Computed properties of GePt2S4Se2 (P3m1)

This crystal was built from SnPt2S4Se2 (P3m1; itself made from PtS2 by substitution) by replacing Sn by Ge.

Method
The geometry is from r2SCAN+rVV10 (VASP, 500 eV cutoff) under symmetry constraints. Single-point runs followed with the hybrid HSE06 (VASP) and LDA (Quantum ESPRESSO). Values from rev-vdW-DF2 (VASP) follow a separate relaxation.

Computing times, on virtual CPUs of a shared Intel Xeon server
Method | k-points | One run
r2SCAN+rVV10 (VASP) | 10×10×2 | not given
rev-vdW-DF2 (VASP) | 10×10×2 | not given
LDA (Quantum ESPRESSO) | 10×10×2 | 10 min on 4 CPUs
HSE06 (VASP) | 10×10×2 | not given
One run is the wall time to compute the 9-atom cell from scratch, at fixed geometry with those k-points, plus any analysis of its bands, orbitals and charges, which differs between methods. HSE06 (VASP) takes its exact exchange from every second k-point along each axis.

Spin-orbit coupling is left out of the properties listed below, though the crystal holds Pt. The formation energy's elemental references include the S8 molecule. Optical values are for the mean permittivity over polarisations, from direct transitions, broadened by 0.1 eV or more, and lack excitons, local fields and phonons. They have a k-mesh of their own (14×14×4), which can leave them a few per cent off. The onset of absorption is not the band gap. In tests on known crystals, it was typically 23% too low in PBEsol and 8% too low in r2SCAN.

Structure
Trigonal, P3m1 (No. 156), with a = 3.565 Å, c = 16.582 Å
S 1b (1/3, 2/3, 0.0694), 1c (2/3, 1/3, 0.5904), 1b (1/3, 2/3, 0.4209), 1c (2/3, 1/3, 0.9219)
Se 1c (2/3, 1/3, 0.2493), 1b (1/3, 2/3, 0.7482)
Ge 1a (0, 0, 0.3394)
Pt 1a (0, 0, 0.9954), 1a (0, 0, 0.6652)

Properties
Property | Method and value
Band gap (eV) | r2SCAN+rVV10 gives 0.13, HSE06 gives 0.56, rev-vdW-DF2 gives 0.00, LDA gives 0.00
Formation energy (eV/atom) | r2SCAN+rVV10 gives −0.400, rev-vdW-DF2 gives −0.361
Volume per atom (Å³) | r2SCAN+rVV10 gives 20.28, rev-vdW-DF2 gives 19.74
Onset of strong absorption (10 per μm), in eV | r2SCAN+rVV10 gives 1.47
Reflectance at 589 nm (%) | r2SCAN+rVV10 gives 45.1, rev-vdW-DF2 gives 48.5
Refractive index at 589 nm | r2SCAN+rVV10 gives 4.11, rev-vdW-DF2 gives 3.87